Computed properties of La4CS2 (Cmmm)

This crystal was modelled from Y4CS2 (Cmmm) by replacing Y by La.

How was it computed?
The geometry is from r2SCAN (our DFT code, 500 eV cutoff) under symmetry constraints. Values from the hybrid HSE06 (our DFT code) and PBEsol (our DFT code) follow a separate relaxation.

Computing times, on virtual CPUs of a shared AMD EPYC server
Method | k-points | One run
r2SCAN (our DFT code) | 6×6×10 | 90 s on 1 CPU
PBEsol (our DFT code) | 6×6×10 | 56 s on 1 CPU
r2SCAN+SOC (our DFT code) | 6×6×10 | 1.8 min on 2 CPUs
HSE06 (our DFT code) | 5×5×8 | 58 s on 4 CPUs
HSE03 (our DFT code) | 5×5×8 | 66 s on 4 CPUs
One run is the wall time to compute the 7-atom cell from scratch, at fixed geometry with those k-points, plus any analysis of its bands, orbitals and charges, which differs between methods.

The formation energy's elemental references include diamond-cubic C and the S8 molecule. The resistivity is only the part that phonons cause in a perfect, ordered crystal, by the Boltzmann equation with harmonic phonons and no thermal expansion. In tests, half of 74 compounds measured 1.1 to 2 times r2SCAN's value, or 1.2 to 2.1 times PBEsol's, in part from their defects. A quarter measured more, carbides often several times as much, and a few about a third less than was computed. The mean over directions is the inverse of the mean conductivity, and is near a polycrystal's value. HSE06 tends to make a metal's bands too wide and its moments too large, so a GGA is often nearer to measurement.

Where are the atoms?
Orthorhombic, Cmmm (No. 65), with a = 8.491 Å, b = 11.586 Å, c = 3.985 Å
C 2c (0, 1/2, 1/2)
S 4e (1/4, 1/4, 0)
La 4g (0.290, 0, 0), 4j (0, 0.2659, 1/2)

What does the calculation predict?
Method | Formation energy (eV/atom) | Volume per atom (Å³) | Resistivity from phonons at 300 K (mean over directions), in μΩ cm | Bulk modulus (GPa)
r2SCAN | −1.495 | 28.00 | 54.1 | n/a
HSE06 | −1.432 | 27.69 | n/a | n/a
PBEsol | −1.304 | 26.75 | 45.7 | 64

It has no band gap in r2SCAN, and the states at the Fermi level are mainly La d. It has none in HSE06 or HSE03 either. PBEsol in the program GPAW has no result, as it didn't converge within the allowed steps.

What is known of its stability?
At 0 K, r2SCAN finds no imaginary vibration in a supercell of 112 atoms.